Orthorhombic GdFe4Ge2 from first principles

The starting structure is that of TmFe4Ge2 (Pnnm), with Tm replaced by Gd.

VASP relaxed the atoms and the lattice in PBE+U, with PBE PAW potentials (Fe_pv, Ge_d, Gd), a 520 eV cutoff, Gaussian smearing of 0.1 eV, U = 6 eV on Gd f and 4×4×7 k-points along the computed cell's own vectors. The spins are collinear and spin–orbit coupling is left out, so no moment has an orbital part. An atom's moment is the part within a sphere round it, so the atoms' moments needn't add up to the cell's. In a test, such moments on V to Ni lay typically 0.2 to 0.4 μB from measured ordered moments. In a test, a search of spin orders like the one below ended with antiparallel spins for three in four known antiferromagnets, and with parallel ones for seven in eight ferromagnets.

Computing times, on virtual CPUs of a shared server
Method | k-points | Work | Runs | Total CPU time
PBE+U (VASP) | 4×4×7 | 1 cell of 14 atoms, relaxed | 6 | 16 h
A total includes any relaxation, mostly from another method's geometry, and further runs for band edges, spin states, other properties or references, whose cells and meshes can differ.

The PBE+U formation energy is against the pure elements, each relaxed by the same method, and has no fitted corrections. In a test on known compounds, such values lay typically 0.05 eV per atom from measured enthalpies, and over 0.18 in one case of ten. It doesn't show whether the crystal is stable against other compounds.

The crystal is orthorhombic, Pnnm (No. 58), with a = 6.662 Å, b = 7.729 Å, c = 4.092 Å. These and the sites are of the conventional cell, and the computed one has 14 atoms.

Element | Site | Position | Spin moment in PBE+U (μB)
Fe | 4g | 0.3581, 0.1223, 0 | 2.29
Fe | 4g | 0.0592, 0.3508, 0 | 2.10
Ge | 4g | 0.7501, 0.1845, 0 | −0.07
Gd | 2b | 0, 0, 1/2 | −6.97

Property | Method and value
Net spin moment of the 14-atom cell | PBE+U gives 2.42 μB
Formation energy | PBE+U gives −0.300 eV/atom
Volume | PBE+U gives 15.05 Å³ per atom

In PBE+U the state given has antiparallel spins that don't cancel, and no gap or one of under 0.1 eV. Its spins started with sizes of 3 μB on Fe and 7 μB on Gd. The crystal was first relaxed from a start with the spin of Gd opposed to those of the 3d metals, and two other patterns of signs were then tried at that geometry. The first state is the one given. The nearest other had parallel spins, with a net moment of 30.92 μB for this cell, and lay 18 meV per atom of Fe or Gd above it. An order that wasn't tried may lie lower. The relaxation kept the symmetry of the atoms and their starting spins. Any distortions of under 0.02 Å were then averaged out.